Relaxed structures: SnZnSe2

In SnZnSe2, every Se atom was replaced by S or Te. Each began in the structure of SnZnSe2, and the atoms and the lattice relaxed within its symmetry.

SnZnSe2 (P-6m2), unstable to distortion according to a learned potential, relaxed in rev-vdW-DF2 (VASP):
{"group": "P-6m2", "cell": {"a": 4.008, "c": 17.894}, "sites": [["Se", "2h", "1/3", "2/3", 0.3759], ["Se", "2i", "2/3", "1/3", 0.2017], ["Sn", "2h", "1/3", "2/3", 0.1167], ["Zn", "2g", 0, 0, 0.4009]]}

SnZnS2 (P-6m2), held on the lattice of SnZnSe2, relaxed in rev-vdW-DF2 (VASP):
{"group": "P-6m2", "cell": {"a": 4.008, "c": 17.889}, "sites": [["S", "2h", "1/3", "2/3", 0.3766], ["S", "2i", "2/3", "1/3", 0.1971], ["Sn", "2h", "1/3", "2/3", 0.1218], ["Zn", "2g", 0, 0, 0.3756]]}
